Relaxed structures: PbSnSe2

Films of PbSnSe2 with (11-20) faces were cut to different thicknesses. Each has the bulk's composition, and bare surfaces. Indices refer to the conventional cell of the ordered crystal (R-3m). On the cubic axes of the simpler crystal in which Sn and Pb aren't told apart, (11-20) is of the type {110}. The in-plane lattice was held at the bulk's, and all atoms relaxed.

The (11-20) surface of PbSnSe2 (R-3m), 4.3 Å film, relaxed in r2SCAN:
8
Lattice="7.4748 -0.0004 0 -2.4878 7.0431 0 0 0 15.1666" pbc="T T F"
Pb -1.244 3.522 6.522
Sn 3.737 0 6.55
Se 1.297 1.8 6.857
Se 3.69 5.243 6.857
Se 4.933 1.722 8.309
Se 0.053 5.321 8.309
Pb 0 0 8.645
Sn 2.493 3.521 8.616

The (11-20) surface of PbSnSe2 (R-3m), 8.7 Å film, relaxed in r2SCAN:
16
Lattice="7.4748 -0.0004 0 -2.4878 7.0431 0 0 0 19.4997" pbc="T T F"
Pb -1.244 3.522 6.4
Sn 3.737 0 6.508
Se 1.303 1.79 6.642
Se 3.684 5.253 6.642
Se 4.96 1.758 8.253
Se 0.027 5.284 8.253
Sn 2.493 3.521 8.411
Pb 0 0 8.489
Pb -1.244 3.522 11.011
Sn 3.737 0 11.089
Se 1.271 1.763 11.246
Se 3.716 5.28 11.246
Se 4.928 1.731 12.858
Se 0.059 5.311 12.858
Sn 2.493 3.521 12.992
Pb 0 0 13.1

The (11-20) surface of PbSnSe2 (R-3m), 13.0 Å film, relaxed in r2SCAN:
24
Lattice="7.4748 -0.0004 0 -2.4878 7.0431 0 0 0 23.8328" pbc="T T F"
Pb -1.244 3.522 6.373
Sn 3.737 0 6.463
Se 1.302 1.789 6.525
Se 3.685 5.253 6.525
Se 4.952 1.749 8.233
Se 0.035 5.294 8.233
Sn 2.493 3.521 8.308
Pb 0 0 8.392
Pb -1.244 3.522 10.87
Sn 3.737 0 11.006
Se 1.282 1.759 11.04
Se 3.705 5.284 11.04
Se 4.949 1.762 12.793
Sn 2.493 3.521 12.827
Se 0.038 5.281 12.793
Pb 0 0 12.963
Pb -1.244 3.522 15.441
Sn 3.737 0 15.525
Se 1.279 1.772 15.6
Se 3.708 5.271 15.6
Se 4.929 1.732 17.308
Se 0.058 5.311 17.308
Sn 2.493 3.521 17.37
Pb 0 0 17.46

The (11-20) surface of PbSnSe2 (R-3m), 13.0 Å film, relaxed in PBE:
24
Lattice="7.5235 -0.0002 0 -2.5039 7.0886 0 0 0 23.8328" pbc="T T F"
Pb -1.252 3.544 6.441
Sn 3.762 0 6.524
Se 1.312 1.799 6.457
Se 3.708 5.29 6.457
Pb 0 0 8.349
Se 4.981 1.761 8.327
Sn 2.51 3.544 8.286
Se 0.039 5.327 8.327
Pb -1.252 3.544 10.925
Sn 3.762 0 11.027
Se 1.298 1.776 10.963
Se 3.722 5.312 10.963
Sn 2.51 3.544 12.805
Pb 0 0 12.908
Se 4.974 1.768 12.87
Se 0.046 5.32 12.87
Sn 3.762 0 15.547
Se 1.291 1.783 15.506
Pb -1.252 3.544 15.483
Se 3.729 5.306 15.506
Sn 2.51 3.544 17.309
Pb 0 0 17.392
Se 4.959 1.745 17.375
Se 0.06 5.343 17.375

The (11-20) surface of PbSnSe2 (R-3m), 17.3 Å film, relaxed in r2SCAN:
32
Lattice="7.4748 -0.0004 0 -2.4878 7.0431 0 0 0 28.1659" pbc="T T F"
Sn 3.737 0 6.445
Pb -1.244 3.522 6.352
Se 1.303 1.788 6.467
Se 3.684 5.255 6.467
Se 4.953 1.752 8.221
Se 0.034 5.291 8.221
Pb 0 0 8.343
Sn 2.493 3.521 8.256
Pb -1.244 3.522 10.823
Sn 3.737 0 10.944
Se 1.283 1.762 10.942
Se 3.704 5.281 10.942
Se 4.94 1.752 12.764
Sn 2.493 3.521 12.76
Se 0.047 5.291 12.764
Pb 0 0 12.886
Pb -1.244 3.522 15.28
Sn 3.737 0 15.406
Se 1.29 1.769 15.402
Se 3.697 5.274 15.402
Se 4.948 1.759 17.223
Sn 2.493 3.521 17.222
Se 0.039 5.283 17.223
Pb 0 0 17.343
Pb -1.244 3.522 19.823
Sn 3.737 0 19.909
Se 1.278 1.77 19.945
Se 3.709 5.273 19.945
Se 4.928 1.733 21.699
Sn 2.493 3.521 21.72
Se 0.059 5.31 21.699
Pb 0 0 21.814

The (11-20) surface of PbSnSe2 (R-3m), 17.3 Å film, relaxed in PBE:
32
Lattice="7.5235 -0.0002 0 -2.5039 7.0886 0 0 0 28.1659" pbc="T T F"
Se 1.313 1.797 6.41
Pb -1.252 3.544 6.415
Se 3.706 5.291 6.41
Sn 3.762 0 6.5
Sn 2.51 3.544 8.246
Pb 0 0 8.313
Se 4.982 1.763 8.31
Se 0.038 5.325 8.31
Se 1.297 1.778 10.883
Pb -1.252 3.544 10.868
Se 3.722 5.311 10.883
Sn 3.762 0 10.957
Se 4.968 1.759 12.834
Sn 2.51 3.544 12.763
Se 0.052 5.329 12.834
Pb 0 0 12.852
Se 1.304 1.785 15.332
Pb -1.252 3.544 15.314
Se 3.716 5.304 15.332
Sn 3.762 0 15.403
Sn 2.51 3.544 17.208
Pb 0 0 17.298
Se 4.974 1.767 17.282
Se 0.045 5.322 17.282
Sn 3.762 0 19.92
Se 1.29 1.781 19.856
Pb -1.252 3.544 19.853
Se 3.73 5.307 19.856
Sn 2.51 3.544 21.665
Pb 0 0 21.751
Se 4.958 1.747 21.756
Se 0.061 5.341 21.756
